Computed properties of FeCo4Sn5 (P4/mmm)

FeCo4Sn5 was built from FeCo4Ga5 (P4/mmm) by replacing Ga by Sn.

r2SCAN: meta-GGA DFT (VASP), gave the structure
PBEsol: plane-wave DFT (VASP), relaxed for itself
SevenNet-l3i5: machine-learned potential, relaxed for itself

Computing times, on virtual CPUs of a shared Intel Xeon server
Method | k-points | One run
r2SCAN (VASP) | 11×11×2 | not given
PBEsol (VASP) | 11×11×2 | not given
OFR2 (VASP) | 11×11×2 | not given
r2SCAN+rVV10 (VASP) | 11×11×2 | not given
SevenNet-l3i5 | n/a | under 1 s on 1 CPU
PBEsol+DMFT (w2dynamics) | 12×12×2 | 13 min on 8 CPUs
One run is the wall time to compute the 10-atom cell from scratch, at fixed geometry with those k-points, plus any analysis of its bands, orbitals and charges, which differs between methods. DMFT's k-points and times are for primitive cells, which can have fewer atoms, and one run covers its bands and all the iterations of its loop.

r2SCAN tends to overstate a metal's moments. Optical values are for the mean permittivity over polarisations, from direct transitions, broadened by 0.1 eV or more, and lack excitons, local fields and phonons. They have a k-mesh of their own (16×16×4), which can leave them a few per cent off. Free electrons have Gaussian fillings of 0.2 eV here, and an assumed damping of 0.1 eV. In tests on known metals, the reflectance of orange or red light was typically 5 points off, but up to 30 in coloured ones such as copper and gold. The spins were started parallel, and another order may lie lower.

Formation energy (eV/atom): r2SCAN gives 0.302, PBEsol gives 0.095, SevenNet-l3i5 gives 0.130
Spin moment per atom (μB): r2SCAN gives 0.47, PBEsol gives 0.37
Volume per atom (Å³): r2SCAN gives 15.37, PBEsol gives 14.98, SevenNet-l3i5 gives 15.73
Reflectance at 589 nm (%): r2SCAN gives 52.6, PBEsol gives 49.3

It has no band gap in r2SCAN, and the states at the Fermi level are mainly Fe d and Co d. LDA in the program GPAW has no result, as it didn't converge within the allowed steps. Dynamical mean-field theory (PBEsol+DMFT in w2dynamics; U = 7.3 eV and J = 0.88 eV on Co d; U = 6.6 eV and J = 0.82 eV on Fe d) describes the paramagnet at 600 K. Such results depend on U and J. The paramagnet is a Fermi liquid. It has a mass enhancement of 1.8 and unscreened d moments of up to 0.9 μB.

At 0 K, SevenNet-l3i5 finds no imaginary vibration in a supercell of 40 atoms. In r2SCAN it is unstable against its elements.

The crystal is tetragonal (P4/mmm). Its primitive cell in JSON:
{"lattice_angstrom": [[3.128, 0.0, 0.0], [0.0, 3.128, 0.0], [0.0, 0.0, 15.7108]], "species": ["Fe", "Co", "Co", "Co", "Co", "Sn", "Sn", "Sn", "Sn", "Sn"], "fractional": [[0.0, 0.0, 0.0], [0.0, 0.0, 0.2038], [0.0, 0.0, 0.7962], [0.0, 0.0, 0.4007], [0.0, 0.0, 0.5993], [0.5, 0.5, 0.5], [0.5, 0.5, 0.0989], [0.5, 0.5, 0.9011], [0.5, 0.5, 0.2995], [0.5, 0.5, 0.7005]]}